Trigonal SrPb2F6 from first principles

SrPb2F6 was derived from SrCa2F6 (P-3m1; itself made from CaF2 by substitution) by replacing Ca by Ba, then replacing Ba by Pb.

Our DFT code relaxed the cell in PBEsol, with our DFT code's soft PAW datasets, plane waves to 420 eV, Gaussian smearing of 0.02 eV. That geometry also served for the hybrid HSE06@PBE (GPAW) and GLLB-SC (GPAW). A copy was also relaxed with the machine-learned potential SevenNet-0.

Computing times, on virtual CPUs of a shared Intel Xeon (Granite Rapids) server
Method | k-points | One run
PBEsol (our DFT code) | 7×7×3 | not given
GLLB-SC (GPAW) | 7×7×3 | 61 s on 2 CPUs
HSE06@PBE (GPAW) | 4×4×2 | 3.2 min on 2 CPUs
SevenNet-0 | n/a | under 1 s on 1 CPU
One run is the wall time to compute the 9-atom cell from scratch, at fixed geometry with those k-points, plus any analysis of its bands, orbitals and charges, which differs between methods.

Spin-orbit coupling is left out of the properties listed below, though the crystal holds Pb. In GLLB-SC, the valence edge lies off the points of symmetry and was only roughly located, which at times puts the hole mass 10% or more off.

Property | Method and value
Band gap (eV) | PBEsol gives 4.64, HSE06@PBE gives 5.97, GLLB-SC gives 7.67
Formation energy (eV/atom) | PBEsol gives −2.880, SevenNet-0 gives −2.887
Volume per atom (Å³) | PBEsol gives 16.71, SevenNet-0 gives 17.57
Mean static permittivity | PBEsol gives 19.7
Bulk modulus (GPa) | PBEsol gives 75, SevenNet-0 gives 61
Harmonic-mean hole mass (m_e) | GLLB-SC gives 5.56
Long-wavelength refractive index | PBEsol gives 1.74
Shear modulus (GPa) | PBEsol gives 27, SevenNet-0 gives 26
Debye temperature from elasticity (K) | PBEsol gives 260, SevenNet-0 gives 258

In PBEsol the gap is indirect; the valence edge is mainly F p and Pb s; the conduction edge is mainly Pb p.

At 0 K, PBEsol finds no imaginary vibration at the zone centre.

Trigonal, P-3m1 (No. 164), with a = 4.140 Å, c = 10.134 Å
F 2d (2/3, 1/3, 0.4212), 2c (0, 0, 0.2553), 2d (1/3, 2/3, 0.0841)
Pb 2d (2/3, 1/3, 0.1696)
Sr 1b (0, 0, 1/2)

Sr has 8 F at 2.48 to 2.52 Å; Pb has 8 F at 2.54 to 2.57 Å.